Computed properties of Cd3ZnSeTe3 (P3m1)

This crystal was derived from Cd3HgSeTe3 (P3m1; itself made from CdTe by substitution) by replacing Hg by Zn.

How was it computed?
We optimised the atoms and lattice with plane-wave PBEsol in VASP, keeping the symmetry. We then ran G0W0@HSE06 (VASP) on the result. For comparison we relaxed it with the machine-learned potential PET-OMat-S.

Computing times, on virtual CPUs of a shared Intel Xeon server
Method | k-points | One run
PBEsol (VASP) | 6×6×2 | not given
r2SCAN (GPAW) | 6×6×2 | 2.9 min on 2 CPUs
MVS (VASP) | 6×6×2 | not given
r2SCAN0 (VASP) | 4×4×1 | not given
HSE06 (VASP) | 4×4×1 | not given
G0W0@HSE06 (VASP) | 4×4×1 | not given
evGW0@r2SCAN (VASP) | 3×3×1 | not given
PET-OMat-S | n/a | under 1 s on 1 CPU
One run is the wall time to compute the 8-atom cell from scratch, at fixed geometry with those k-points, plus any analysis of its bands, orbitals and charges, which differs between methods. Semilocal runs correct the energies, forces and stresses of r2SCAN0 (VASP) and HSE06 (VASP) for a coarse k-mesh, and a single run's time leaves them out.

The G0W0@HSE06 gap is rough, as its basis and k-mesh aren't fully converged. Spin-orbit coupling is left out of the properties listed below, though the crystal holds Te.

What does the calculation predict?
Property | Method and value
Band gap (eV) | PBEsol gives 0.38, G0W0@HSE06 gives 1.67
Formation energy (eV/atom) | PBEsol gives −0.406, PET-OMat-S gives −0.488
Volume per atom (Å³) | PBEsol gives 31.11, PET-OMat-S gives 32.99
Bulk modulus (GPa) | PBEsol gives 45, PET-OMat-S gives 38

In PBEsol the gap is direct; the valence edge is mainly Te p; the conduction edge is mainly Cd s and Te s. The self-consistent evGW0@r2SCAN in the program VASP gives a band gap of 1.54 eV. r2SCAN0 typically makes a semiconductor's gap 0.7 eV too wide. The hybrid r2SCAN0 in the program VASP disagrees on the band gap, giving 2.21 eV. The hybrid HSE06 in the program VASP disagrees on the formation energy, giving −0.617 eV/atom.

What is known of its stability?
At 0 K, PBEsol finds no imaginary vibration at the zone centre.

Where are the atoms?
Trigonal, P3m1 (No. 156), with a = 4.436 Å, c = 14.604 Å
Se 1b (1/3, 2/3, 0.9426)
Cd 1a (0, 0, 0.9971), 1a (0, 0, 0.4982), 1b (1/3, 2/3, 0.7623)
Te 1a (0, 0, 0.1902), 1b (1/3, 2/3, 0.4253), 1a (0, 0, 0.6895)
Zn 1b (1/3, 2/3, 0.2448)